Nb3VO8 (Pmmm)

The starting structure is that of NbO2 (P4_2/mnm), with 1/4 of the Nb replaced by V in one ordered arrangement.

Method
Structure relaxed by r2SCAN in the program VASP. Relaxed separately: PBEsol (VASP) and the machine-learned potential SevenNet-l3i5.

Computing times, on virtual CPUs of a shared Intel Xeon server
Method | k-points | One run
r2SCAN (VASP) | 11×5×5 | not given
r2SCAN (GPAW) | 11×5×5 | 13 min on 8 CPUs
PBEsol (VASP) | 11×5×5 | not given
SevenNet-l3i5 | n/a | under 1 s on 1 CPU
One run is the wall time to compute the 12-atom cell from scratch, at fixed geometry with those k-points, plus any analysis of its bands, orbitals and charges, which differs between methods.

A machine-learned potential finds that this structure, once disturbed, distorts and gains at least 12 meV per atom. r2SCAN tends to overstate a metal's moments. r2SCAN often misses the gap of magnetic compounds like this one. The density of states is a broadened average over interpolated bands, and can be 20% or more from the value at the Fermi level itself. The spins were started parallel, and another order may lie lower.

Structure
Orthorhombic, Pmmm (No. 47), with a = 3.013 Å, b = 6.742 Å, c = 6.808 Å
O 2m (0, 0.293, 0), 2t (1/2, 1/2, 0.306), 2n (0, 0.203, 1/2), 2s (1/2, 0, 0.208)
V 1f (1/2, 1/2, 0)
Nb 1a (0, 0, 0), 1d (1/2, 0, 1/2), 1g (0, 1/2, 1/2)

Stability
At 0 K, SevenNet-l3i5 finds it unstable, with imaginary vibration at the zone centre (down to 90i cm⁻¹).

Properties
Property | Method and value
Formation energy (eV/atom) | r2SCAN gives −2.812
Spin moment per atom (μB) | r2SCAN gives 0.27, PBEsol gives 0.19
Volume per atom (Å³) | r2SCAN gives 11.52, SevenNet-l3i5 gives 12.05
Bulk modulus (GPa) | SevenNet-l3i5 gives 177
Density of states within 0.4 eV of E_F (states/eV per atom) | r2SCAN gives 0.40, PBEsol gives 0.50

It has no band gap in r2SCAN, and the states at the Fermi level are mainly Nb d and V d. Local-orbital PBEsol in the program CP2K has no result, as it didn't converge within the allowed steps.